BeZnCd8S4Te6 (Pm)

This crystal was built from MgCd4S2Te3 (R3m; itself made from CdTe by substitution) by replacing Mg by Be, then replacing 50% of the Be by Zn in an ordered pattern.

Structure relaxed by HSE06 in the program VASP. Relaxed separately: r2SCAN (VASP).

Computing times, on virtual CPUs of a shared AMD EPYC server
Method | k-points | One run
HSE06 (VASP) | 3×2×1 | not given
r2SCAN (VASP) | 5×3×1 | not given
GLLB-SC (GPAW) | 5×3×1 | 3.6 min on 2 CPUs
HLE17 (VASP) | 5×3×1 | not given
PBE0 (VASP) | 3×2×1 | not given
One run is the wall time to compute the 20-atom cell from scratch, at fixed geometry with those k-points, plus any analysis of its bands, orbitals and charges, which differs between methods. Semilocal runs correct the energies, forces and stresses of HSE06 (VASP) for a coarse k-mesh, and a single run's time leaves them out.

Spin-orbit coupling is left out of the properties listed below, though the crystal holds Te. The formation energy's elemental references include the S8 molecule. The HSE06 k-mesh is coarse, which can put its gap about 0.1 eV off.

The crystal is monoclinic (Pm). Its primitive cell in extended XYZ format, in Å:
20
Lattice="4.3479 0 0 0 -7.5337 0.0044 0 2.5217 -17.8426" pbc="T T T"
Zn 0 -5.007 -7.234
Be 2.174 -1.244 -7.332
S 0 -0.009 -2.861
S 2.174 -3.767 -2.941
S 0 -5.006 -9.577
S 2.174 -1.25 -9.399
Cd 0 -0.017 -0.329
Cd 2.174 -3.755 -0.408
Cd 2.174 -6.304 -3.623
Cd 0 -2.494 -3.69
Cd 0 -0.001 -10.195
Cd 2.174 -3.744 -10.261
Cd 2.174 1.254 -14.19
Cd 0 -2.493 -14.273
Te 2.174 -6.402 -6.453
Te 0 -2.385 -6.52
Te 0 -0.014 -13.023
Te 2.174 -3.737 -13.086
Te 2.174 1.248 -16.999
Te 0 -2.488 -17.068

At 0 K, the machine-learned potential PET-OMat-S finds no imaginary vibration in a supercell of 40 atoms.

Property | HSE06 | r2SCAN
Band gap (eV) | 0.98 | 0.54
Formation energy (eV/atom) | −0.609 | −0.613
Volume per atom (Å³) | 29.22 | 29.16

In HSE06 the gap is direct in this ordered cell; the valence edge is mainly Te p; the conduction edge is mainly Cd s and S s. PBE0 typically makes a semiconductor's gap 0.5 eV too wide. The hybrid PBE0 in the program VASP disagrees on the band gap, giving 1.59 eV. PBEsol in the program VASP disagrees on the band gap, giving 0.06 eV.